Computed properties of LaCu2GaGe (P4/nmm)

The starting structure is a calculated one from the Open Quantum Materials Database.

Method
Structure relaxed by r2SCAN in our DFT code. Relaxed separately: PBEsol (our DFT code), the machine-learned potential PET-OMAD-S and the hybrid HSE06 (our DFT code).

Computing times, on virtual CPUs of a shared AMD EPYC server
Method | k-points | One run
r2SCAN (our DFT code) | 8×8×3 | 64 s on 1 CPU
r2SCAN (VASP) | 8×8×3 | not given
PBEsol (our DFT code) | 8×8×3 | 41 s on 1 CPU
r2SCAN+SOC (our DFT code) | 8×8×3 | 86 s on 4 CPUs
HSE06 (our DFT code) | 8×8×3 | 70 s on 8 CPUs
PET-OMAD-S | n/a | under 1 s on 1 CPU
One run is the wall time to compute the 10-atom cell from scratch, at fixed geometry with those k-points, plus any analysis of its bands, orbitals and charges, which differs between methods.

HSE06 tends to make a metal's bands too wide and its moments too large, so a GGA is often nearer to measurement. The density of states is a broadened average over interpolated bands, and can be 20% or more from the value at the Fermi level itself. The k-mesh alone can make changes of about 3% in the density of states, so its trend here is hardly resolved.

Structure
The crystal is tetragonal (P4/nmm). Its primitive cell in POSCAR format:
LaCu2GaGe
1.0
4.2167 0 0
0 4.2167 0
0 0 10.1757
Cu Ga Ge La
4 2 2 2
Direct
0 0 0
0.5 0.5 0
0.5 0 0.6309
0 0.5 0.3691
0 0 0.5
0.5 0.5 0.5
0.5 0 0.8701
0 0.5 0.1299
0.5 0 0.2427
0 0.5 0.7573

Properties
Property | Method and value
Formation energy (eV/atom) | r2SCAN gives −0.571, PBEsol gives −0.555, PET-OMAD-S gives −0.529, HSE06 gives −0.583
Bulk modulus (GPa) | PBEsol gives 104, PET-OMAD-S gives 89
Density of states within 0.4 eV of E_F (states/eV per atom) | r2SCAN gives 0.40, PBEsol gives 0.43, HSE06 gives 0.34

Stability
At 0 K, PBEsol finds no imaginary vibration at the zone centre.